Computed properties of MgGeO2 (R-3m)

MgGeO2 was built from MgZnO2 (R-3m; itself made from MgO by substitution) by replacing Zn by Ge.

How was it computed?
Structure relaxed by PBEsol in the program Quantum ESPRESSO. Also run on that structure: mBJ (VASP) and PW91 (GPAW). Relaxed separately: the machine-learned potential SevenNet-0.

Computing times, on virtual CPUs of a shared server
Method | k-points | One run
PBEsol (Quantum ESPRESSO) | 12×12×12 | 86 s on 1 CPU
PW91 (GPAW) | 12×12×12 | not given
mBJ (VASP) | 12×12×12 | not given
SevenNet-0 | n/a | under 1 s on 1 CPU
One run is the wall time to compute the 4-atom cell from scratch, at fixed geometry with those k-points, plus any analysis of its bands, orbitals and charges, which differs between methods.

A machine-learned potential finds that this structure, once disturbed, distorts and gains at least 278 meV per atom.

Where are the atoms?
data_MgGeO2
_symmetry_space_group_name_H-M 'R-3m'
_symmetry_Int_Tables_number 166
_cell_length_a 3.121
_cell_length_b 3.121
_cell_length_c 16.014
_cell_angle_alpha 90
_cell_angle_beta 90
_cell_angle_gamma 120
loop_
_atom_site_label
_atom_site_fract_x
_atom_site_fract_y
_atom_site_fract_z
O1 0 0 0.2619
Mg1 0 0 0
Ge1 0 0 0.5

Mg has 6 O at 2.13 Å; Ge has 6 O at 2.36 Å.

What does the calculation predict?
Property | Method and value
Band gap (eV) | PBEsol gives 0.93, mBJ gives 1.64, PW91 gives 1.02
Formation energy (eV/atom) | PBEsol gives −1.669, SevenNet-0 gives −1.573
Volume per atom (Å³) | PBEsol gives 11.26, SevenNet-0 gives 11.12
Bulk modulus (GPa) | PBEsol gives 137, SevenNet-0 gives 136
Harmonic-mean electron mass (m_e) | PBEsol gives 0.506, mBJ gives 0.592
Harmonic-mean hole mass (m_e) | PBEsol gives 0.50, mBJ gives 0.67
Shear modulus (GPa) | PBEsol gives 63, SevenNet-0 gives 42
Debye temperature from elasticity (K) | PBEsol gives 541, SevenNet-0 gives 442

In PBEsol the gap is indirect; the valence edge is mainly O p and Ge s; the conduction edge is mainly Ge p and O p.

What is known of its stability?
At 0 K, PBEsol finds it unstable, with imaginary vibration at the zone centre (down to 100i cm⁻¹).